Relaxed structures: Ti3Nb2VN6

In Ti3Nb2VN6, every Nb atom was replaced by Ta or W. Each began in the structure of Ti3Nb2VN6, and the atoms and the lattice relaxed within its symmetry.

Ti3Nb2VN6 (Amm2), relaxed in rev-vdW-DF2 (CP2K):
{"group": "Amm2", "cell": {"a": 5.273, "b": 2.921, "c": 15.158}, "sites": [["N", "4c", 0.2423, 0, 0.6693], ["N", "4c", 0.244, 0, 0.0001], ["N", "4c", 0.2451, 0, 0.3307], ["Nb", "2b", 0.5, 0, 0.1124], ["Nb", "2b", 0.5, 0, 0.4431], ["Ti", "2a", 0, 0, 0.559], ["Ti", "2a", 0, 0, 0.8849], ["Ti", "2b", 0.5, 0, 0.7777], ["V", "2a", 0, 0, 0.2227]]}

Ti3Ta2VN6 (Amm2), relaxed in PBE (GPAW):
{"group": "Amm2", "cell": {"a": 5.294, "b": 2.938, "c": 15.224}, "sites": [["N", "4c", 0.2445, 0, 0.3315], ["N", "4c", 0.2456, 0, 0.6685], ["N", "4c", 0.2464, 0, 0.9999], ["Ta", "2b", 0.5, 0, 0.5573], ["Ta", "2b", 0.5, 0, 0.8876], ["Ti", "2a", 0, 0, 0.115], ["Ti", "2a", 0, 0, 0.4414], ["Ti", "2b", 0.5, 0, 0.2217], ["V", "2a", 0, 0, 0.7772]]}

Ti3Ta2VN6 (Amm2), relaxed in rev-vdW-DF2 (CP2K):
{"group": "Amm2", "cell": {"a": 5.269, "b": 2.919, "c": 15.12}, "sites": [["N", "4c", 0.2448, 0, 0.3317], ["N", "4c", 0.2458, 0, 0.6683], ["N", "4c", 0.2475, 0, 0.9999], ["Ta", "2b", 0.5, 0, 0.5574], ["Ta", "2b", 0.5, 0, 0.8875], ["Ti", "2a", 0, 0, 0.1148], ["Ti", "2a", 0, 0, 0.4416], ["Ti", "2b", 0.5, 0, 0.2217], ["V", "2a", 0, 0, 0.7772]]}

Ti3W2VN6 (Amm2), relaxed in rev-vdW-DF2 (CP2K):
{"group": "Amm2", "cell": {"a": 5.333, "b": 2.867, "c": 14.885}, "sites": [["N", "4c", 0.2498, 0, 0.3333], ["N", "4c", 0.2499, 0, 0.6668], ["N", "4c", 0.2543, 0, 0.9998], ["Ti", "2a", 0, 0, 0.559], ["Ti", "2a", 0, 0, 0.8854], ["Ti", "2b", 0.5, 0, 0.7776], ["V", "2a", 0, 0, 0.2236], ["W", "2b", 0.5, 0, 0.1118], ["W", "2b", 0.5, 0, 0.4429]]}
